Trigonal Ga2AsBi from first principles

The starting structure is that of GaAs (P6_3mc), with 1/2 of the As replaced by Bi in one ordered arrangement.

Structure relaxed by PBE in the program GPAW. Relaxed separately: the machine-learned potential PET-OMat-S.

Computing times, on virtual CPUs of a shared server
Method | k-points | One run
PBE (GPAW) | 8×8×4 | 33 s on 2 CPUs
PET-OMat-S | n/a | under 1 s on 1 CPU
One run is the wall time to compute the 4-atom cell from scratch, at fixed geometry with those k-points, plus any analysis of its bands, orbitals and charges, which differs between methods.

Property | PBE | PET-OMat-S
Formation energy (eV/atom) | −0.103 | −0.076
Volume per atom (Å³) | 28.49 | 28.69
Bulk modulus (GPa) | 45 | 43
Highest TO phonon at Γ (cm⁻¹) | 233 | 221

It has no band gap in PBE.

At 0 K, PBE finds no imaginary vibration at the zone centre, though PET-OMat-S finds a vibration that is very soft or unstable.

The crystal is trigonal (P3m1). Its primitive cell in fractional coordinates:
a, b, c = 4.302, 4.302, 7.111 Å; α, β, γ = 90°, 90°, 120°
Ga 0.3333 0.6667 0.0214
Ga 0.6667 0.3333 0.4798
As 0.3333 0.6667 0.3753
Bi 0.6667 0.3333 0.8715